In2Si4O11 (P-1)

In2Si4O11 was derived from Al2Si4O11 (P-1) by replacing Al by In.

How was it computed?
VASP relaxed the cell in HSE06+D3, with PBE PAW potentials (O, Si, In_d), a 520 eV cutoff, Gaussian smearing of 0.02 eV, 25% exact exchange screened at 0.2 1/Å, and energies, forces and stresses corrected to twice the k-points along each axis by r2SCAN's change. A copy was also relaxed with r2SCAN+D3(BJ) (VASP).

Computing times, on virtual CPUs of a shared Intel Xeon server
Method | k-points | One run
HSE06+D3 (VASP) | 3×3×2 | 8.6 min on 16 CPUs
r2SCAN+D3(BJ) (VASP) | 5×5×3 | 4.3 min on 4 CPUs
SCAN (VASP) | 5×5×3 | 13 min on 2 CPUs
v2-sregTM (VASP) | 5×5×3 | 23 min on 2 CPUs
One run is the wall time to compute the 17-atom cell from scratch, at fixed geometry with those k-points, plus any analysis of its bands, orbitals and charges, which differs between methods. Semilocal runs correct the energies, forces and stresses of HSE06+D3 (VASP) for a coarse k-mesh, and a single run's time leaves them out.

A machine-learned potential finds that this structure, once disturbed, distorts and gains at least 72 meV per atom. HSE06+D3 (VASP): In tests on layered crystals, this functional mostly had a layer's own lattice within 1%, but put the layers 2 to 3% too far apart. The HSE06+D3 k-mesh is coarse, which can put its gap about 0.05 eV off.

Where are the atoms?
The crystal is triclinic (P-1). Its primitive cell in POSCAR format:
In2Si4O11
1.0
5.36 -0.0358 -0.1285
2.5348 4.7278 -0.0776
1.5123 -0.2038 9.898
O In Si
11 2 4
Direct
0 0 0
0.1048 0.314 0.3605
0.8952 0.686 0.6395
0.138 0.5 0.8571
0.862 0.5 0.1429
0.3918 0.1827 0.6388
0.6082 0.8173 0.3612
0.3936 0.6795 0.6589
0.6064 0.3205 0.3411
0.4701 0.1057 0.1434
0.5299 0.8943 0.8566
0.2034 0.2034 0.0002
0.7966 0.7966 0.9998
0.2068 0.5118 0.6948
0.7932 0.4882 0.3052
0.446 0.1412 0.3057
0.554 0.8588 0.6943

What is known of its stability?
At 0 K, the machine-learned potential MACE-MPA-0+D3(BJ) finds it unstable, with imaginary vibration at the zone centre (down to 229i cm⁻¹).

What does the calculation predict?
Band gap (eV): HSE06+D3 gives 4.06, r2SCAN+D3(BJ) gives 2.74
Formation energy (eV/atom): r2SCAN+D3(BJ) gives −2.506
Volume per atom (Å³): HSE06+D3 gives 14.86, r2SCAN+D3(BJ) gives 14.62

In HSE06+D3 the gap is indirect; the conduction edge is mainly In s and O s. TASK in the program GPAW has no result, as it didn't converge within the allowed steps.